Relaxed structures: CsKPdH2

One point defect at a time was put into CsKPdH2: H vacancy (5-fold site); K-on-Cs antisite. The perfect cell has 25 atoms. Its lattice was held, and the atoms relaxed.

CsKPdH2 (I4mm), relaxed in HSE06 (VASP):
{"group": "I4mm", "cell": {"a": 4.322, "c": 13.603}, "sites": [["Cs", "2a", 0, 0, 0.0044], ["H", "2a", 0, 0, 0.2296], ["H", "2a", 0, 0, 0.479], ["K", "2a", 0, 0, 0.7427], ["Pd", "2a", 0, 0, 0.3534]]}

CsKPdH2 (I4mm), relaxed in PBEsol (GPAW):
{"group": "I4mm", "cell": {"a": 4.238, "c": 12.949}, "sites": [["Cs", "2a", 0, 0, 0.0012], ["H", "2a", 0, 0, 0.2286], ["H", "2a", 0, 0, 0.4886], ["K", "2a", 0, 0, 0.7336], ["Pd", "2a", 0, 0, 0.3571]]}

CsKPdH2 (I4mm), relaxed in MS-PBEl (VASP):
{"group": "I4mm", "cell": {"a": 4.392, "c": 13.991}, "sites": [["Cs", "2a", 0, 0, 0.0034], ["H", "2a", 0, 0, 0.2321], ["H", "2a", 0, 0, 0.474], ["K", "2a", 0, 0, 0.7469], ["Pd", "2a", 0, 0, 0.3527]]}

CsKPdH2 (I4mm), relaxed in vdW-DF-C09 (SIESTA):
{"group": "I4mm", "cell": {"a": 4.204, "c": 12.748}, "sites": [["Cs", "2a", 0, 0, 0.9997], ["H", "2a", 0, 0, 0.2274], ["H", "2a", 0, 0, 0.4949], ["K", "2a", 0, 0, 0.728], ["Pd", "2a", 0, 0, 0.3592]]}

A neutral H vacancy (5-fold site) in CsKPdH2 (I4mm), 25-atom cell, spin-polarized, relaxed in HSE06 (VASP):
{"group": "I4", "cell": {"a": 9.664, "c": 13.603}, "sites": [["Cs", "2a", 0, 0, 0.9969], ["Cs", "8c", 0.1011, 0.3021, 0.4962], ["H", "2a", 0, 0, 0.7739], ["H", "8c", 0.1001, 0.3012, 0.2698], ["H", "8c", 0.1009, 0.3006, 0.0204], ["K", "2a", 0, 0, 0.2557], ["K", "8c", 0.1008, 0.3004, 0.7588], ["Pd", "2a", 0, 0, 0.6524], ["Pd", "8c", 0.1007, 0.3011, 0.1459]]}

A neutral H vacancy (5-fold site) in CsKPdH2 (I4mm), 25-atom cell, spin-polarized, relaxed in PBEsol (GPAW):
{"group": "I4", "cell": {"a": 9.476, "c": 12.949}, "sites": [["Cs", "2a", 0, 0, 0.9977], ["Cs", "8c", 0.1004, 0.2984, 0.5003], ["H", "2a", 0, 0, 0.7725], ["H", "8c", 0.0985, 0.301, 0.0105], ["H", "8c", 0.1006, 0.3012, 0.2706], ["K", "2a", 0, 0, 0.2609], ["K", "8c", 0.1005, 0.3008, 0.7682], ["Pd", "2a", 0, 0, 0.646], ["Pd", "8c", 0.0997, 0.3014, 0.1419]]}

A neutral H vacancy (5-fold site) in CsKPdH2 (I4mm), 25-atom cell, spin-polarized, relaxed in r2SCAN (VASP):
{"group": "I4", "cell": {"a": 9.615, "c": 13.338}, "sites": [["Cs", "2a", 0, 0, 0.9971], ["Cs", "8c", 0.1006, 0.2998, 0.4979], ["H", "2a", 0, 0, 0.7728], ["H", "8c", 0.0996, 0.3008, 0.0171], ["H", "8c", 0.1, 0.3009, 0.2703], ["K", "2a", 0, 0, 0.2564], ["K", "8c", 0.1005, 0.3003, 0.7617], ["Pd", "2a", 0, 0, 0.6494], ["Pd", "8c", 0.1, 0.3011, 0.1448]]}

A neutral H vacancy (5-fold site) in CsKPdH2 (I4mm), 25-atom cell, spin-polarized, relaxed in MS-PBEl (VASP):
{"group": "I4", "cell": {"a": 9.821, "c": 13.991}, "sites": [["Cs", "2a", 0, 0, 0.0014], ["Cs", "8c", 0.1015, 0.6974, 0.503], ["H", "2a", 0, 0, 0.2278], ["H", "8c", 0.1002, 0.6991, 0.7326], ["H", "8c", 0.1011, 0.6992, 0.9744], ["K", "2a", 0, 0, 0.7469], ["K", "8c", 0.1008, 0.6994, 0.2456], ["Pd", "2a", 0, 0, 0.3458], ["Pd", "8c", 0.1009, 0.699, 0.8532]]}

A neutral H vacancy (5-fold site) in CsKPdH2 (I4mm), 25-atom cell, spin-polarized, relaxed in vdW-DF-C09 (SIESTA):
{"group": "I4", "cell": {"a": 9.4, "c": 12.748}, "sites": [["Cs", "2a", 0, 0, 0.9982], ["Cs", "8c", 0.0999, 0.2987, 0.5021], ["H", "2a", 0, 0, 0.7677], ["H", "8c", 0.0985, 0.3003, 0.0048], ["H", "8c", 0.1007, 0.3014, 0.2724], ["K", "2a", 0, 0, 0.269], ["K", "8c", 0.1003, 0.3003, 0.7733], ["Pd", "2a", 0, 0, 0.6363], ["Pd", "8c", 0.0996, 0.301, 0.1405]]}

A neutral K-on-Cs antisite in CsKPdH2 (I4mm), 25-atom cell, relaxed in HSE06 (VASP):
{"group": "I4", "cell": {"a": 9.664, "c": 13.603}, "sites": [["Cs", "8c", 0.0964, 0.3007, 0.4978], ["H", "2a", 0, 0, 0.5373], ["H", "2a", 0, 0, 0.7869], ["H", "8c", 0.0952, 0.2817, 0.0153], ["H", "8c", 0.0986, 0.304, 0.265], ["K", "2a", 0, 0, 0.2478], ["K", "2a", 0, 0, 0.9982], ["K", "8c", 0.0997, 0.2989, 0.7616], ["Pd", "2a", 0, 0, 0.6621], ["Pd", "8c", 0.0973, 0.2935, 0.1409]]}

A neutral K-on-Cs antisite in CsKPdH2 (I4mm), 25-atom cell, relaxed in PBEsol (GPAW):
{"group": "I4", "cell": {"a": 9.476, "c": 12.949}, "sites": [["Cs", "8c", 0.0934, 0.3017, 0.5008], ["H", "2a", 0, 0, 0.5266], ["H", "2a", 0, 0, 0.7866], ["H", "8c", 0.0958, 0.2782, 0.0069], ["H", "8c", 0.0994, 0.305, 0.2668], ["K", "2a", 0, 0, 0.2564], ["K", "2a", 0, 0, 0.9996], ["K", "8c", 0.1005, 0.2979, 0.7696], ["Pd", "2a", 0, 0, 0.657], ["Pd", "8c", 0.0978, 0.2921, 0.1381]]}

A neutral K-on-Cs antisite in CsKPdH2 (I4mm), 25-atom cell, relaxed in r2SCAN (VASP):
{"group": "I4", "cell": {"a": 9.615, "c": 13.338}, "sites": [["Cs", "8c", 0.094, 0.3012, 0.4991], ["H", "2a", 0, 0, 0.5349], ["H", "2a", 0, 0, 0.7882], ["H", "8c", 0.0953, 0.2788, 0.012], ["H", "8c", 0.0989, 0.3041, 0.2653], ["K", "2a", 0, 0, 0.2502], ["K", "2a", 0, 0, 0.9997], ["K", "8c", 0.1002, 0.2983, 0.7639], ["Pd", "2a", 0, 0, 0.6616], ["Pd", "8c", 0.0974, 0.2919, 0.1397]]}

A neutral K-on-Cs antisite in CsKPdH2 (I4mm), 25-atom cell, relaxed in MS-PBEl (VASP):
{"group": "I4", "cell": {"a": 9.821, "c": 13.991}, "sites": [["Cs", "8c", 0.0977, 0.699, 0.5013], ["H", "2a", 0, 0, 0.2181], ["H", "2a", 0, 0, 0.4603], ["H", "8c", 0.0954, 0.7171, 0.9794], ["H", "8c", 0.0983, 0.6973, 0.7374], ["K", "2a", 0, 0, 0.7521], ["K", "2a", 0, 0, 0.9963], ["K", "8c", 0.0996, 0.7008, 0.2436], ["Pd", "2a", 0, 0, 0.3396], ["Pd", "8c", 0.0971, 0.7066, 0.858]]}

A neutral K-on-Cs antisite in CsKPdH2 (I4mm), 25-atom cell, relaxed in vdW-DF-C09 (SIESTA):
{"group": "I4", "cell": {"a": 9.4, "c": 12.748}, "sites": [["Cs", "8c", 0.0921, 0.3029, 0.5018], ["H", "2a", 0, 0, 0.5175], ["H", "2a", 0, 0, 0.7855], ["H", "8c", 0.0966, 0.2766, 0.0018], ["H", "8c", 0.0998, 0.3059, 0.269], ["K", "2a", 0, 0, 0.001], ["K", "2a", 0, 0, 0.2637], ["K", "8c", 0.1014, 0.297, 0.7739], ["Pd", "2a", 0, 0, 0.6524], ["Pd", "8c", 0.0985, 0.2917, 0.1371]]}
